Relaxed structures: CaRh3GaGe

In CaRh3GaGe, a fraction x of the Ga atoms was replaced by Sn. Every composition used one cell of 12 atoms with 2 of these sites, and the atoms and the lattice relaxed.

CaRh3GaGe (P-6m2), relaxed in PBEsol (our DFT code):
{"group": "P-6m2", "cell": {"a": 5.608, "c": 3.707}, "sites": [["Ca", "1a", 0, 0, 0], ["Ga", "1c", "1/3", "2/3", 0], ["Ge", "1e", "2/3", "1/3", 0], ["Rh", "3k", 0.5009, 0.0017, 0.5]]}

CaRh3GaGe (P-6m2), relaxed in rev-vdW-DF2 (VASP):
{"group": "P-6m2", "cell": {"a": 5.652, "c": 3.736}, "sites": [["Ca", "1a", 0, 0, 0], ["Ga", "1c", "1/3", "2/3", 0], ["Ge", "1e", "2/3", "1/3", 0], ["Rh", "3k", 0.5005, 0.001, 0.5]]}

CaRh3GaGe (P-6m2), relaxed in r2SCAN+D3(BJ)+SOC (our DFT code):
{"group": "P-6m2", "cell": {"a": 5.624, "c": 3.688}, "sites": [["Ca", "1a", 0, 0, 0], ["Ga", "1c", "1/3", "2/3", 0], ["Ge", "1e", "2/3", "1/3", 0], ["Rh", "3k", 0.5009, 0.0019, 0.5]]}

Ca2Rh6GaSnGe2 (P-6m2), unstable to distortion according to a learned potential, relaxed in PBEsol (our DFT code):
{"group": "P-6m2", "cell": {"a": 5.664, "c": 7.563}, "sites": [["Ca", "1e", "2/3", "1/3", 0], ["Ca", "1f", "2/3", "1/3", 0.5], ["Ga", "1b", 0, 0, 0.5], ["Ge", "1c", "1/3", "2/3", 0], ["Ge", "1d", "1/3", "2/3", 0.5], ["Rh", "6n", 0.1704, 0.3408, 0.2578], ["Sn", "1a", 0, 0, 0]]}

Ca2Rh6GaSnGe2 (P-6m2), unstable to distortion according to a learned potential, relaxed in rev-vdW-DF2 (VASP):
{"group": "P-6m2", "cell": {"a": 5.702, "c": 7.631}, "sites": [["Ca", "1e", "2/3", "1/3", 0], ["Ca", "1f", "2/3", "1/3", 0.5], ["Ga", "1b", 0, 0, 0.5], ["Ge", "1c", "1/3", "2/3", 0], ["Ge", "1d", "1/3", "2/3", 0.5], ["Rh", "6n", 0.1699, 0.3399, 0.2576], ["Sn", "1a", 0, 0, 0]]}

Ca2Rh6GaSnGe2 (P-6m2), unstable to distortion according to a learned potential, relaxed in r2SCAN+D3(BJ)+SOC (our DFT code):
{"group": "P-6m2", "cell": {"a": 5.688, "c": 7.513}, "sites": [["Ca", "1e", "2/3", "1/3", 0], ["Ca", "1f", "2/3", "1/3", 0.5], ["Ga", "1b", 0, 0, 0.5], ["Ge", "1c", "1/3", "2/3", 0], ["Ge", "1d", "1/3", "2/3", 0.5], ["Rh", "6n", 0.1705, 0.3409, 0.2583], ["Sn", "1a", 0, 0, 0]]}

Ca2Rh6GaSnGe2 (P-6m2), unstable to distortion according to a learned potential, relaxed in HSE06 (our DFT code):
{"group": "P-6m2", "cell": {"a": 5.759, "c": 7.427}, "sites": [["Ca", "1e", "2/3", "1/3", 0], ["Ca", "1f", "2/3", "1/3", 0.5], ["Ga", "1b", 0, 0, 0.5], ["Ge", "1c", "1/3", "2/3", 0], ["Ge", "1d", "1/3", "2/3", 0.5], ["Rh", "6n", 0.1711, 0.3423, 0.2583], ["Sn", "1a", 0, 0, 0]]}

CaRh3SnGe (P-6m2), relaxed in r2SCAN (our DFT code):
{"group": "P-6m2", "cell": {"a": 5.756, "c": 3.861}, "sites": [["Ca", "1a", 0, 0, 0], ["Ge", "1c", "1/3", "2/3", 0], ["Rh", "3k", 0.0147, 0.5073, 0.5], ["Sn", "1e", "2/3", "1/3", 0]]}

CaRh3SnGe (P-6m2), relaxed in rev-vdW-DF2 (VASP):
{"group": "P-6m2", "cell": {"a": 5.733, "c": 3.908}, "sites": [["Ca", "1a", 0, 0, 0], ["Ge", "1e", "2/3", "1/3", 0], ["Rh", "3k", 0.5064, 0.0128, 0.5], ["Sn", "1c", "1/3", "2/3", 0]]}

CaRh3SnGe (P-6m2), relaxed in r2SCAN+D3(BJ)+SOC (our DFT code):
{"group": "P-6m2", "cell": {"a": 5.716, "c": 3.855}, "sites": [["Ca", "1a", 0, 0, 0], ["Ge", "1c", "1/3", "2/3", 0], ["Rh", "3k", 0.0142, 0.5071, 0.5], ["Sn", "1e", "2/3", "1/3", 0]]}

CaRh3SnGe (P-6m2), relaxed in HSE06 (our DFT code):
{"group": "P-6m2", "cell": {"a": 5.785, "c": 3.811}, "sites": [["Ca", "1a", 0, 0, 0], ["Ge", "1e", "2/3", "1/3", 0], ["Rh", "3k", 0.5075, 0.015, 0.5], ["Sn", "1c", "1/3", "2/3", 0]]}
